Relaxed structures: W2Mo2S3Se5

In W2Mo2S3Se5, every Mo atom was replaced by Sn or Re. Each began in the structure of W2Mo2S3Se5, and the atoms and the lattice relaxed within its symmetry.

W2Sn2S3Se5 (P3m1), relaxed in PBE+D3(BJ) (VASP):
{"group": "P3m1", "cell": {"a": 3.429, "c": 24.879}, "sites": [["S", "1a", 0, 0, 0.8154], ["S", "1a", 0, 0, 0.935], ["S", "1c", "2/3", "1/3", 0.1922], ["Se", "1a", 0, 0, 0.2967], ["Se", "1a", 0, 0, 0.4451], ["Se", "1c", "2/3", "1/3", 0.0525], ["Se", "1c", "2/3", "1/3", 0.5646], ["Se", "1c", "2/3", "1/3", 0.6958], ["Sn", "1a", 0, 0, 0.1263], ["Sn", "1c", "2/3", "1/3", 0.3711], ["W", "1a", 0, 0, 0.6302], ["W", "1c", "2/3", "1/3", 0.8752]]}

W2Re2S3Se5 (P3m1), unstable to distortion according to a learned potential, relaxed in PBE+D3(BJ) (VASP):
{"group": "P3m1", "cell": {"a": 3.2, "c": 25.131}, "sites": [["Re", "1a", 0, 0, 0.1272], ["Re", "1c", "2/3", "1/3", 0.3718], ["S", "1a", 0, 0, 0.8148], ["S", "1a", 0, 0, 0.9391], ["S", "1c", "2/3", "1/3", 0.1863], ["Se", "1a", 0, 0, 0.3026], ["Se", "1a", 0, 0, 0.4403], ["Se", "1c", "2/3", "1/3", 0.056], ["Se", "1c", "2/3", "1/3", 0.5599], ["Se", "1c", "2/3", "1/3", 0.6968], ["W", "1a", 0, 0, 0.6284], ["W", "1c", "2/3", "1/3", 0.8769]]}
